Relaxed structures: YIr3B2

In YIr3B2, one B atom in 12 was replaced by C, N or S. All runs used one cell of 36 atoms, in which the atoms and the lattice relaxed.

YIr3B2 (P6/mmm), relaxed in PBEsol (VASP):
{"group": "P6/mmm", "cell": {"a": 5.415, "c": 3.125}, "sites": [["B", "2c", "1/3", "2/3", 0], ["Ir", "3g", 0, 0.5, 0.5], ["Y", "1a", 0, 0, 0]]}

YIr3B2 (P6/mmm), relaxed in OFR2 (VASP):
{"group": "P6/mmm", "cell": {"a": 5.421, "c": 3.143}, "sites": [["B", "2c", "1/3", "2/3", 0], ["Ir", "3g", 0, 0.5, 0.5], ["Y", "1a", 0, 0, 0]]}

C substituting for B in YIr3B2 (P6/mmm), 1 in 12, relaxed in PBEsol (VASP):
{"group": "R32", "cell": {"a": 9.352, "c": 18.822}, "sites": [["B", "3b", 0, 0, 0.5], ["B", "6c", 0, 0, 0.1648], ["B", "6c", 0, 0, 0.3346], ["B", "9d", 0, 0.6587, 0], ["B", "9e", 0, 0.6606, 0.5], ["C", "3a", 0, 0, 0], ["Ir", "18f", 0.0003, 0.8326, 0.4186], ["Ir", "18f", 0.0009, 0.8348, 0.7503], ["Ir", "18f", 0.0013, 0.8344, 0.9206], ["Y", "9d", 0, 0.3404, 0], ["Y", "9e", 0, 0.3368, 0.5]]}

N substituting for B in YIr3B2 (P6/mmm), 1 in 12, relaxed in PBEsol (VASP):
36
Lattice="2.6597 -4.7786 6.2026 2.5964 4.7112 6.1792 -5.5068 0.0212 6.2462" pbc="T T T"
Y -0.052 0.103 3.119
Ir -2.811 0.041 4.457
Ir 1.363 2.422 4.626
Ir 1.225 -2.296 4.709
Y -0.34 -0.118 6.208
B -2.855 1.232 6.201
Y -5.469 0.056 6.278
B 2.596 1.611 6.32
Ir -1.543 2.424 7.492
Ir 1.157 2.389 7.619
Ir 1.19 -2.341 7.74
Ir 2.558 0.001 7.768
Ir -1.587 -2.326 8.007
Ir -2.827 0.151 8.081
B 2.522 1.604 9.236
B -0.156 -3.202 9.283
B 2.652 -1.674 9.286
Y -0.122 -0.044 9.31
B -0.643 2.958 9.316
B -2.445 1.853 9.419
B -2.826 -1.469 9.475
Ir 1.081 2.394 10.462
Ir 1.233 -2.395 10.782
Ir 2.528 0.001 10.777
Ir -1.495 -2.379 10.967
Ir -2.859 0.056 11.032
Ir -1.431 2.404 11.306
B 2.548 -1.584 12.299
N 0.373 2.247 12.315
Y -0.154 -0.009 12.423
B 2.773 1.36 12.374
B -2.829 -1.552 12.464
Ir 2.455 -0.023 13.891
Ir -1.546 -2.351 13.986
Ir -1.643 2.502 14.179
Y -0.292 0 15.525

S substituting for B in YIr3B2 (P6/mmm), 1 in 12, relaxed in PBEsol (VASP):
{"group": "R32", "cell": {"a": 9.369, "c": 19.113}, "sites": [["B", "3b", 0, 0, 0.5], ["B", "6c", 0, 0, 0.1724], ["B", "6c", 0, 0, 0.3289], ["B", "9d", 0, 0.6782, 0], ["B", "9e", 0, 0.6874, 0.5], ["Ir", "18f", 0.0001, 0.8303, 0.2507], ["Ir", "18f", 0.0025, 0.8362, 0.5893], ["Ir", "18f", 0.0034, 0.8334, 0.094], ["S", "3a", 0, 0, 0], ["Y", "9d", 0, 0.3334, 0], ["Y", "9e", 0, 0.3212, 0.5]]}

S substituting for B in YIr3B2 (P6/mmm), 1 in 12, relaxed in r2SCAN (VASP):
{"group": "R32", "cell": {"a": 9.435, "c": 19.177}, "sites": [["B", "3a", 0, 0, 0], ["B", "6c", 0, 0, 0.171], ["B", "6c", 0, 0, 0.3279], ["B", "9d", 0, 0.6863, 0], ["B", "9e", 0, 0.6747, 0.5], ["Ir", "18f", 0.0001, 0.8304, 0.7508], ["Ir", "18f", 0.0024, 0.8362, 0.0893], ["Ir", "18f", 0.0039, 0.8336, 0.5944], ["S", "3b", 0, 0, 0.5], ["Y", "9d", 0, 0.3207, 0], ["Y", "9e", 0, 0.3334, 0.5]]}

S substituting for B in YIr3B2 (P6/mmm), 1 in 12, relaxed in OFR2 (VASP):
{"group": "R32", "cell": {"a": 9.389, "c": 19.21}, "sites": [["B", "3a", 0, 0, 0], ["B", "6c", 0, 0, 0.171], ["B", "6c", 0, 0, 0.3277], ["B", "9d", 0, 0.6866, 0], ["B", "9e", 0, 0.6761, 0.5], ["Ir", "18f", 0.0001, 0.8304, 0.7509], ["Ir", "18f", 0.0023, 0.8361, 0.0892], ["Ir", "18f", 0.0038, 0.8334, 0.5943], ["S", "3b", 0, 0, 0.5], ["Y", "9d", 0, 0.3213, 0], ["Y", "9e", 0, 0.3336, 0.5]]}
